Relaxed structures: Fe3CoPdNi

Films of Fe3CoPdNi with (010) faces were cut to different thicknesses. Each has the bulk's composition, and bare surfaces. Indices refer to the conventional cell of the ordered crystal (Amm2). The in-plane lattice was held at the bulk's, and all atoms relaxed.

The (010) surface of Fe3CoPdNi (Amm2), 3.6 Å film, spin-polarized, relaxed in PBEsol:
12
Lattice="10.7496 0 0 0 3.5652 0 0 0 14.8217" pbc="T T F"
Pd 3.535 1.783 6.069
Fe 5.639 0 6.368
Fe 1.489 0 6.477
Fe 9.01 0 6.814
Ni 7.351 1.783 6.78
Co 10.598 1.783 6.884
Co 5.223 1.783 7.938
Fe 3.635 0 8.008
Ni 1.977 1.783 8.042
Fe 6.864 0 8.344
Fe 0.264 0 8.454
Pd 8.91 1.783 8.753

The (010) surface of Fe3CoPdNi (Amm2), 5.5 Å film, spin-polarized, relaxed in PBEsol:
18
Lattice="10.7496 0 0 0 3.5652 0 0 0 16.6433" pbc="T T F"
Pd 3.55 1.783 6.409
Fe 9 0 6.48
Fe 1.658 0 6.57
Fe 5.466 0 6.644
Co 0.063 1.783 6.575
Ni 7.136 1.783 6.6
Fe 0.039 0 8.322
Fe 3.564 0 8.322
Fe 7.149 0 8.322
Ni 1.807 1.783 8.322
Co 5.348 1.783 8.322
Pd 8.969 1.783 8.322
Fe 5.466 0 9.999
Ni 7.136 1.783 10.043
Fe 1.658 0 10.073
Co 0.063 1.783 10.069
Fe 9 0 10.164
Pd 3.55 1.783 10.234

The (010) surface of Fe3CoPdNi (Amm2), 7.3 Å film, spin-polarized, relaxed in PBEsol:
24
Lattice="10.7496 0 0 0 3.5652 0 0 0 18.465" pbc="T T F"
Pd 3.524 1.783 6.399
Fe 9.047 0 6.527
Fe 1.579 0 6.596
Fe 5.506 0 6.625
Ni 7.219 1.783 6.604
Co 10.733 1.783 6.613
Fe 3.572 0 8.234
Fe 7.153 0 8.346
Ni 1.747 1.783 8.311
Co 5.417 1.783 8.265
Fe 0.036 0 8.426
Pd 8.965 1.783 8.395
Fe 5.411 0 10.039
Fe 1.778 0 10.119
Pd 3.59 1.783 10.07
Fe 8.947 0 10.232
Co 0.042 1.783 10.2
Ni 7.121 1.783 10.154
Fe 0.131 0 11.84
Fe 3.673 0 11.938
Fe 6.953 0 11.869
Ni 1.844 1.783 11.861
Co 5.359 1.783 11.852
Pd 8.899 1.783 12.066
